Relaxed structures: Ru2CuAl3

In Ru2CuAl3, a fraction x of the Ru atoms was replaced by Pt. Every composition used one cell of 12 atoms with 4 of these sites, and the atoms and the lattice relaxed.

Ru2CuAl3 (P4/mmm), relaxed in TM (VASP):
{"group": "P4/mmm", "cell": {"a": 3.029, "c": 8.564}, "sites": [["Al", "1d", 0.5, 0.5, 0.5], ["Al", "2h", 0.5, 0.5, 0.1722], ["Cu", "1a", 0, 0, 0], ["Ru", "2g", 0, 0, 0.3255]]}

Ru2CuAl3 (P4/mmm), relaxed in HISS (our DFT code):
{"group": "P4/mmm", "cell": {"a": 3.02, "c": 8.604}, "sites": [["Al", "1d", 0.5, 0.5, 0.5], ["Al", "2h", 0.5, 0.5, 0.1794], ["Cu", "1a", 0, 0, 0], ["Ru", "2g", 0, 0, 0.3259]]}

Ru3PtCu2Al6 (I4mm), relaxed in PBEsol (our DFT code):
{"group": "I4mm", "cell": {"a": 4.265, "c": 17.405}, "sites": [["Al", "4b", 0, 0.5, 0.0814], ["Al", "4b", 0, 0.5, 0.2548], ["Al", "4b", 0, 0.5, 0.4147], ["Cu", "2a", 0, 0, 0.5001], ["Cu", "2a", 0, 0, 0.9974], ["Pt", "2a", 0, 0, 0.1654], ["Ru", "2a", 0, 0, 0.3378], ["Ru", "2a", 0, 0, 0.6623], ["Ru", "2a", 0, 0, 0.8354]]}

Ru3PtCu2Al6 (I4mm), relaxed in TM (VASP):
{"group": "I4mm", "cell": {"a": 4.269, "c": 17.331}, "sites": [["Al", "4b", 0, 0.5, 0.081], ["Al", "4b", 0, 0.5, 0.2546], ["Al", "4b", 0, 0.5, 0.415], ["Cu", "2a", 0, 0, 0.5002], ["Cu", "2a", 0, 0, 0.9981], ["Pt", "2a", 0, 0, 0.1649], ["Ru", "2a", 0, 0, 0.3376], ["Ru", "2a", 0, 0, 0.6622], ["Ru", "2a", 0, 0, 0.8357]]}

Ru3PtCu2Al6 (I4mm), relaxed in HISS (our DFT code):
{"group": "I4mm", "cell": {"a": 4.26, "c": 17.349}, "sites": [["Al", "4b", 0, 0.5, 0.0827], ["Al", "4b", 0, 0.5, 0.2557], ["Al", "4b", 0, 0.5, 0.4128], ["Cu", "2a", 0, 0, 0.4997], ["Cu", "2a", 0, 0, 0.998], ["Pt", "2a", 0, 0, 0.165], ["Ru", "2a", 0, 0, 0.3373], ["Ru", "2a", 0, 0, 0.6622], ["Ru", "2a", 0, 0, 0.8355]]}

RuPtCuAl3 (I4/mmm), relaxed in PBEsol (our DFT code):
{"group": "I4/mmm", "cell": {"a": 4.198, "c": 18.125}, "sites": [["Al", "4d", 0, 0.5, 0.25], ["Al", "8g", 0, 0.5, 0.0812], ["Cu", "2a", 0, 0, 0], ["Cu", "2b", 0, 0, 0.5], ["Pt", "4e", 0, 0, 0.1675], ["Ru", "4e", 0, 0, 0.3372]]}

RuPtCuAl3 (I4/mmm), relaxed in TM (VASP):
{"group": "I4/mmm", "cell": {"a": 4.191, "c": 18.095}, "sites": [["Al", "4d", 0, 0.5, 0.25], ["Al", "8g", 0, 0.5, 0.0808], ["Cu", "2a", 0, 0, 0], ["Cu", "2b", 0, 0, 0.5], ["Pt", "4e", 0, 0, 0.1672], ["Ru", "4e", 0, 0, 0.3369]]}

RuPtCuAl3 (I4/mmm), relaxed in HSE06 (our DFT code):
{"group": "I4/mmm", "cell": {"a": 4.196, "c": 18.237}, "sites": [["Al", "4d", 0, 0.5, 0.25], ["Al", "8g", 0, 0.5, 0.0823], ["Cu", "2a", 0, 0, 0], ["Cu", "2b", 0, 0, 0.5], ["Pt", "4e", 0, 0, 0.1682], ["Ru", "4e", 0, 0, 0.3367]]}

RuPtCuAl3 (I4/mmm), relaxed in HISS (our DFT code):
{"group": "I4/mmm", "cell": {"a": 4.182, "c": 18.162}, "sites": [["Al", "4d", 0, 0.5, 0.25], ["Al", "8g", 0, 0.5, 0.0825], ["Cu", "2a", 0, 0, 0], ["Cu", "2b", 0, 0, 0.5], ["Pt", "4e", 0, 0, 0.1681], ["Ru", "4e", 0, 0, 0.3364]]}

RuPt3Cu2Al6 (I4mm), relaxed in PBEsol (our DFT code):
{"group": "I4mm", "cell": {"a": 4.247, "c": 18.113}, "sites": [["Al", "4b", 0, 0.5, 0.079], ["Al", "4b", 0, 0.5, 0.2523], ["Al", "4b", 0, 0.5, 0.4189], ["Cu", "2a", 0, 0, 0.5015], ["Cu", "2a", 0, 0, 0.9957], ["Pt", "2a", 0, 0, 0.1571], ["Pt", "2a", 0, 0, 0.3372], ["Pt", "2a", 0, 0, 0.6717], ["Ru", "2a", 0, 0, 0.8362]]}

RuPt3Cu2Al6 (I4mm), relaxed in TM (VASP):
{"group": "I4mm", "cell": {"a": 4.24, "c": 18.056}, "sites": [["Al", "4b", 0, 0.5, 0.0788], ["Al", "4b", 0, 0.5, 0.2521], ["Al", "4b", 0, 0.5, 0.4194], ["Cu", "2a", 0, 0, 0.5016], ["Cu", "2a", 0, 0, 0.996], ["Pt", "2a", 0, 0, 0.1586], ["Pt", "2a", 0, 0, 0.337], ["Pt", "2a", 0, 0, 0.6704], ["Ru", "2a", 0, 0, 0.8358]]}

RuPt3Cu2Al6 (I4mm), relaxed in HISS (our DFT code):
{"group": "I4mm", "cell": {"a": 4.202, "c": 18.52}, "sites": [["Al", "4b", 0, 0.5, 0.0792], ["Al", "4b", 0, 0.5, 0.2532], ["Al", "4b", 0, 0.5, 0.418], ["Cu", "2a", 0, 0, 0.4991], ["Cu", "2a", 0, 0, 0.9953], ["Pt", "2a", 0, 0, 0.153], ["Pt", "2a", 0, 0, 0.3387], ["Pt", "2a", 0, 0, 0.6762], ["Ru", "2a", 0, 0, 0.8368]]}

Pt2CuAl3 (P4/mmm), relaxed in TM (VASP):
{"group": "P4/mmm", "cell": {"a": 3.097, "c": 8.628}, "sites": [["Al", "1d", 0.5, 0.5, 0.5], ["Al", "2h", 0.5, 0.5, 0.1599], ["Cu", "1a", 0, 0, 0], ["Pt", "2g", 0, 0, 0.3285]]}

Pt2CuAl3 (P4/mmm), relaxed in HSE06 (our DFT code):
{"group": "P4/mmm", "cell": {"a": 3.121, "c": 8.659}, "sites": [["Al", "1d", 0.5, 0.5, 0.5], ["Al", "2h", 0.5, 0.5, 0.1631], ["Cu", "1a", 0, 0, 0], ["Pt", "2g", 0, 0, 0.3289]]}

Pt2CuAl3 (P4/mmm), relaxed in HISS (our DFT code):
{"group": "P4/mmm", "cell": {"a": 3.108, "c": 8.657}, "sites": [["Al", "1d", 0.5, 0.5, 0.5], ["Al", "2h", 0.5, 0.5, 0.1634], ["Cu", "1a", 0, 0, 0], ["Pt", "2g", 0, 0, 0.3292]]}
